Crystal record: Nd2Fe3Si2 (P21/c)

The starting structure is that of La2Ni3Si2 (P21/c), with La replaced by Nd, and Ni replaced by Fe.

Method
VASP relaxed the atoms and the lattice in PBE, with PBE PAW potentials (Si, Fe_pv, Nd_3), a 520 eV cutoff, Gaussian smearing of 0.1 eV and 4×5×2 k-points along the computed cell's own vectors. The spins are collinear and spin–orbit coupling is left out, so no moment has an orbital part. An atom's moment is the part within a sphere round it, so the atoms' moments needn't add up to the cell's. In a test, such moments on V to Ni lay typically 0.2 to 0.4 μB from measured ordered moments. In a test, a search of spin orders like the one below ended with antiparallel spins for three in four known antiferromagnets, and with parallel ones for seven in eight ferromagnets.

Computing times, on virtual CPUs of a shared server
Method | k-points | Work | Runs | Total CPU time
PBE (VASP) | 4×5×2 | 1 cell of 28 atoms, relaxed | 4 | 21 h
A total includes any relaxation, mostly from another method's geometry, and further runs for band edges, spin states, other properties or references, whose cells and meshes can differ.

The 4f electrons of Nd are frozen in the core, as in Nd³⁺, so no computed moment includes theirs. By Hund's rules the free ion has 3.27 μB, from spin and orbit together, and a crystal's field can lower that. The PBE formation energy is against the pure elements, each relaxed by the same method, and has no fitted corrections. In a test on known compounds, such values lay typically 0.05 eV per atom from measured enthalpies, and over 0.18 in one case of ten. It doesn't show whether the crystal is stable against other compounds.

Structure
The crystal is monoclinic, P21/c (No. 14), with a = 7.259 Å, b = 5.713 Å, c = 12.582 Å, β = 91.0°. These and the sites are of the conventional cell, and the computed one has 28 atoms.

Element | Site | Position | Spin moment in PBE, without the 4f electrons of Nd (μB)
Si | 4e | 0.0477, 0.8557, 0.1372 | −0.05
Si | 4e | 0.6173, 0.3328, 0.1046 | 0.00
Fe | 4e | 0.8488, 0.0940, 0.0332 | 1.66
Fe | 4e | 0.1499, 0.6406, 0.2846 | 1.70
Fe | 4e | 0.1482, 0.0438, 0.3030 | 1.87
Nd | 4e | 0.5080, 0.3404, 0.3532 | −0.15
Nd | 4e | 0.1915, 0.3609, 0.0766 | −0.16

Results
Property | Method and value
Net spin moment of the 28-atom cell, without the 4f electrons of Nd | PBE gives 18.18 μB
Formation energy | PBE gives −0.339 eV/atom
Volume | PBE gives 18.63 Å³ per atom

In PBE the state given has parallel spins, and no gap or one of under 0.1 eV. Its spins started with sizes of 3 μB on Fe. The crystal was first relaxed from a start with parallel spins, and two other patterns of signs were then tried at that geometry. The first state is the one given. The nearest other had antiparallel spins that cancel, and lay 14 meV per atom of Fe above it. An order that wasn't tried may lie lower. The relaxation kept the symmetry of the atoms and their starting spins. Any distortions of under 0.02 Å were then averaged out.